Relaxed structures: CaY2ZrP4

In CaY2ZrP4, one Zr atom in 4 was replaced by Sc, Ti or Nb. All runs used one cell of 32 atoms, in which the atoms and the lattice relaxed.

Sc substituting for Zr in CaY2ZrP4 (P2/m), 1 in 4, relaxed in r2SCAN:
{"group": "C2/m", "cell": {"a": 13.653, "b": 15.844, "c": 7.956, "beta": 124.97}, "sites": [["Ca", "8j", 0.2497, 0.1248, 0.9991], ["P", "4i", 0.2418, 0.5, 0.7372], ["P", "4i", 0.2456, 0, 0.7406], ["P", "8j", 0.0014, 0.375, 0.2651], ["P", "8j", 0.0017, 0.1264, 0.262], ["P", "8j", 0.2415, 0.2499, 0.737], ["Sc", "2c", 0, 0, 0.5], ["Y", "2a", 0, 0, 0], ["Y", "2b", 0, 0.5, 0], ["Y", "4g", 0, 0.2498, 0], ["Y", "8j", 0.2497, 0.1247, 0.5006], ["Zr", "2d", 0, 0.5, 0.5], ["Zr", "4h", 0, 0.2492, 0.5]]}

Sc substituting for Zr in CaY2ZrP4 (P2/m), 1 in 4, relaxed in PBEsol:
{"group": "C2/m", "cell": {"a": 13.466, "b": 15.62, "c": 7.846, "beta": 124.92}, "sites": [["Ca", "8j", 0.2498, 0.1248, 0.9993], ["P", "4i", 0.242, 0.5, 0.738], ["P", "4i", 0.2452, 0, 0.7409], ["P", "8j", 0.0011, 0.375, 0.2642], ["P", "8j", 0.0014, 0.126, 0.2619], ["P", "8j", 0.242, 0.2499, 0.738], ["Sc", "2c", 0, 0, 0.5], ["Y", "2a", 0, 0, 0], ["Y", "2b", 0, 0.5, 0], ["Y", "4g", 0, 0.2499, 0], ["Y", "8j", 0.2497, 0.1248, 0.5004], ["Zr", "2d", 0, 0.5, 0.5], ["Zr", "4h", 0, 0.2496, 0.5]]}

Ti substituting for Zr in CaY2ZrP4 (P2/m), 1 in 4, relaxed in r2SCAN:
{"group": "C2/m", "cell": {"a": 13.575, "b": 15.763, "c": 7.933, "beta": 124.94}, "sites": [["Ca", "8j", 0.2498, 0.1248, 0.9993], ["P", "4i", 0.2354, 0, 0.7317], ["P", "4i", 0.242, 0.5, 0.7375], ["P", "8j", 0.0011, 0.1222, 0.2687], ["P", "8j", 0.0015, 0.3747, 0.2627], ["P", "8j", 0.2422, 0.2503, 0.7379], ["Ti", "2c", 0, 0, 0.5], ["Y", "2a", 0, 0, 0], ["Y", "2b", 0, 0.5, 0], ["Y", "4g", 0, 0.2483, 0], ["Y", "8j", 0.2494, 0.1247, 0.5004], ["Zr", "2d", 0, 0.5, 0.5], ["Zr", "4h", 0, 0.2489, 0.5]]}

Ti substituting for Zr in CaY2ZrP4 (P2/m), 1 in 4, relaxed in PBEsol:
{"group": "C2/m", "cell": {"a": 13.376, "b": 15.54, "c": 7.819, "beta": 124.82}, "sites": [["Ca", "8j", 0.2499, 0.1248, 0.9994], ["P", "4i", 0.2357, 0, 0.7328], ["P", "4i", 0.2425, 0.5, 0.7388], ["P", "8j", 0.0007, 0.1218, 0.2685], ["P", "8j", 0.0012, 0.3746, 0.2621], ["P", "8j", 0.2425, 0.2503, 0.7389], ["Ti", "2c", 0, 0, 0.5], ["Y", "2a", 0, 0, 0], ["Y", "2b", 0, 0.5, 0], ["Y", "4g", 0, 0.2479, 0], ["Y", "8j", 0.2494, 0.1247, 0.5004], ["Zr", "2d", 0, 0.5, 0.5], ["Zr", "4h", 0, 0.2492, 0.5]]}

Nb substituting for Zr in CaY2ZrP4 (P2/m), 1 in 4, relaxed in r2SCAN:
{"group": "C2/m", "cell": {"a": 13.567, "b": 15.737, "c": 7.93, "beta": 124.96}, "sites": [["Ca", "8j", 0.25, 0.375, 0.9998], ["Nb", "2c", 0, 0, 0.5], ["P", "4i", 0.2347, 0, 0.7313], ["P", "4i", 0.2426, 0.5, 0.7383], ["P", "8j", 0.0009, 0.122, 0.2681], ["P", "8j", 0.0015, 0.3749, 0.2624], ["P", "8j", 0.2422, 0.25, 0.7381], ["Y", "2a", 0, 0, 0], ["Y", "2b", 0, 0.5, 0], ["Y", "4g", 0, 0.2484, 0], ["Y", "8j", 0.2497, 0.125, 0.4997], ["Zr", "2d", 0, 0.5, 0.5], ["Zr", "4h", 0, 0.2487, 0.5]]}

Nb substituting for Zr in CaY2ZrP4 (P2/m), 1 in 4, relaxed in PBEsol:
{"group": "C2/m", "cell": {"a": 13.374, "b": 15.503, "c": 7.829, "beta": 124.85}, "sites": [["Ca", "8j", 0.2499, 0.375, 0.9999], ["Nb", "2c", 0, 0, 0.5], ["P", "4i", 0.2358, 0, 0.733], ["P", "4i", 0.2431, 0.5, 0.7394], ["P", "8j", 0.0006, 0.122, 0.2674], ["P", "8j", 0.0011, 0.3747, 0.2621], ["P", "8j", 0.2424, 0.25, 0.7389], ["Y", "2a", 0, 0, 0], ["Y", "2b", 0, 0.5, 0], ["Y", "4g", 0, 0.248, 0], ["Y", "8j", 0.2497, 0.1249, 0.4999], ["Zr", "2d", 0, 0.5, 0.5], ["Zr", "4h", 0, 0.249, 0.5]]}
